Monoclinic Sc5Al3N8 from first principles

Sc5Al3N8 was derived from Sc5Al3N8 (Pm; itself made from ScN by substitution) by rearranging the Al and Sc atoms into a pattern of space group Pm.

Structure relaxed by PBE in the program VASP. Relaxed separately: the machine-learned potential MACE-MPA-0.

Computing times, on virtual CPUs of a shared server
Method | k-points | One run
PBE (VASP) | 5×9×3 | 3.5 min on 4 CPUs
TPSS (VASP) | 5×9×3 | 4.8 min on 8 CPUs
MACE-MPA-0 | n/a | under 1 s on 1 CPU
One run is the wall time to compute the 16-atom cell from scratch, at fixed geometry with those k-points, plus any analysis of its bands, orbitals and charges, which differs between methods.

The crystal is monoclinic (P2/m). Its primitive cell in POSCAR format:
Sc5Al3N8
1.0
5.3948 -0.004 0.0265
0.0023 3.0914 0
-1.7484 0.0013 10.1139
N Al Sc
8 3 5
Direct
0.6038 0 0.8685
0.1192 0.5 0.8797
0.3796 0.5 0.6228
0.8951 0 0.634
0.1299 0 0.3789
0.6166 0.5 0.3858
0.8823 0.5 0.1167
0.369 0 0.1237
0.4862 0 0.4994
0.0127 0 0.003
0.2494 0 0.7512
0.0026 0.5 0.507
0.2494 0.5 0.2513
0.4963 0.5 0.9955
0.7494 0.5 0.7513
0.7494 0 0.2512

Sc has 6 N at 2.16 to 2.27 Å; Al has 6 N at 2.08 to 2.40 Å.

Band gap (eV): PBE gives 0.48
Formation energy (eV/atom): PBE gives −1.520, MACE-MPA-0 gives −1.571
Volume per atom (Å³): PBE gives 10.55, MACE-MPA-0 gives 10.60
Bulk modulus (GPa): MACE-MPA-0 gives 171
Harmonic-mean electron mass (m_e): PBE gives 0.234
Harmonic-mean hole mass (m_e): PBE gives 0.31

In PBE the gap is direct; the valence edge is mainly N p; the conduction edge is mainly Sc d.

At 0 K, MACE-MPA-0 finds it unstable, with imaginary vibration at the zone centre (down to 115i cm⁻¹). In PBE another ordering, of space group Pm, lies 53 meV/atom lower.